Relaxed structures: Ga5N3P2

Biaxial strain was applied to Ga5N3P2 in the (0001) plane. Positive strain is tensile. Indices refer to the conventional cell of the ordered crystal (R3m). The atoms and the rest of the lattice relaxed, so that the only stress is the imposed one.

Ga5N3P2 (R3m), -1.5% biaxial strain in the (0001) plane, relaxed in r2SCAN (VASP):
{"group": "R3m", "cell": {"a": 3.397, "c": 43.037}, "sites": [["Ga", "3a", 0, 0, 0.0035], ["Ga", "3a", 0, 0, 0.199], ["Ga", "3a", 0, 0, 0.3957], ["Ga", "3a", 0, 0, 0.6111], ["Ga", "3a", 0, 0, 0.7879], ["N", "3a", 0, 0, 0.3503], ["N", "3a", 0, 0, 0.7426], ["N", "3a", 0, 0, 0.958], ["P", "3a", 0, 0, 0.1455], ["P", "3a", 0, 0, 0.5565]]}

Ga5N3P2 (R3m), -1.5% biaxial strain in the (0001) plane, relaxed in PBEsol (VASP):
{"group": "R3m", "cell": {"a": 3.383, "c": 43.088}, "sites": [["Ga", "3a", 0, 0, 0.2126], ["Ga", "3a", 0, 0, 0.3886], ["Ga", "3a", 0, 0, 0.6045], ["Ga", "3a", 0, 0, 0.8011], ["Ga", "3a", 0, 0, 0.9965], ["N", "3a", 0, 0, 0.0419], ["N", "3a", 0, 0, 0.2575], ["N", "3a", 0, 0, 0.6497], ["P", "3a", 0, 0, 0.4432], ["P", "3a", 0, 0, 0.8544]]}

Ga5N3P2 (R3m), +1.5% biaxial strain in the (0001) plane, relaxed in r2SCAN (VASP):
{"group": "R3m", "cell": {"a": 3.501, "c": 42.454}, "sites": [["Ga", "3a", 0, 0, 0.0036], ["Ga", "3a", 0, 0, 0.1997], ["Ga", "3a", 0, 0, 0.396], ["Ga", "3a", 0, 0, 0.6111], ["Ga", "3a", 0, 0, 0.7885], ["N", "3a", 0, 0, 0.3501], ["N", "3a", 0, 0, 0.7426], ["N", "3a", 0, 0, 0.9576], ["P", "3a", 0, 0, 0.1451], ["P", "3a", 0, 0, 0.5558]]}

Ga5N3P2 (R3m), +1.5% biaxial strain in the (0001) plane, relaxed in PBEsol (VASP):
{"group": "R3m", "cell": {"a": 3.486, "c": 42.485}, "sites": [["Ga", "3a", 0, 0, 0.0037], ["Ga", "3a", 0, 0, 0.1995], ["Ga", "3a", 0, 0, 0.3958], ["Ga", "3a", 0, 0, 0.6114], ["Ga", "3a", 0, 0, 0.7881], ["N", "3a", 0, 0, 0.3501], ["N", "3a", 0, 0, 0.7424], ["N", "3a", 0, 0, 0.9578], ["P", "3a", 0, 0, 0.1451], ["P", "3a", 0, 0, 0.5561]]}

Ga5N3P2 (R3m), +3% biaxial strain in the (0001) plane, relaxed in r2SCAN (VASP):
{"group": "R3m", "cell": {"a": 3.553, "c": 42.181}, "sites": [["Ga", "3a", 0, 0, 0.2111], ["Ga", "3a", 0, 0, 0.3889], ["Ga", "3a", 0, 0, 0.6039], ["Ga", "3a", 0, 0, 0.8001], ["Ga", "3a", 0, 0, 0.9964], ["N", "3a", 0, 0, 0.0425], ["N", "3a", 0, 0, 0.2574], ["N", "3a", 0, 0, 0.65], ["P", "3a", 0, 0, 0.4445], ["P", "3a", 0, 0, 0.8551]]}

Ga5N3P2 (R3m), +3% biaxial strain in the (0001) plane, relaxed in PBEsol (VASP):
{"group": "R3m", "cell": {"a": 3.537, "c": 42.198}, "sites": [["Ga", "3a", 0, 0, 0.2116], ["Ga", "3a", 0, 0, 0.3886], ["Ga", "3a", 0, 0, 0.604], ["Ga", "3a", 0, 0, 0.8002], ["Ga", "3a", 0, 0, 0.9963], ["N", "3a", 0, 0, 0.0424], ["N", "3a", 0, 0, 0.2576], ["N", "3a", 0, 0, 0.65], ["P", "3a", 0, 0, 0.4443], ["P", "3a", 0, 0, 0.8551]]}

Ga5N3P2 (R3m), +3% biaxial strain in the (0001) plane, other dimensions held, relaxed in r2SCAN (VASP):
{"group": "R3m", "cell": {"a": 3.553, "c": 42.747}, "sites": [["Ga", "3a", 0, 0, 0.2113], ["Ga", "3a", 0, 0, 0.389], ["Ga", "3a", 0, 0, 0.604], ["Ga", "3a", 0, 0, 0.8002], ["Ga", "3a", 0, 0, 0.9965], ["N", "3a", 0, 0, 0.0423], ["N", "3a", 0, 0, 0.2573], ["N", "3a", 0, 0, 0.6498], ["P", "3a", 0, 0, 0.4445], ["P", "3a", 0, 0, 0.8551]]}

Ga5N3P2 (R3m), +3% biaxial strain in the (0001) plane, other dimensions held, relaxed in PBEsol (VASP):
{"group": "R3m", "cell": {"a": 3.537, "c": 42.781}, "sites": [["Ga", "3a", 0, 0, 0.2117], ["Ga", "3a", 0, 0, 0.3887], ["Ga", "3a", 0, 0, 0.6042], ["Ga", "3a", 0, 0, 0.8004], ["Ga", "3a", 0, 0, 0.9964], ["N", "3a", 0, 0, 0.0422], ["N", "3a", 0, 0, 0.2574], ["N", "3a", 0, 0, 0.6498], ["P", "3a", 0, 0, 0.4442], ["P", "3a", 0, 0, 0.855]]}
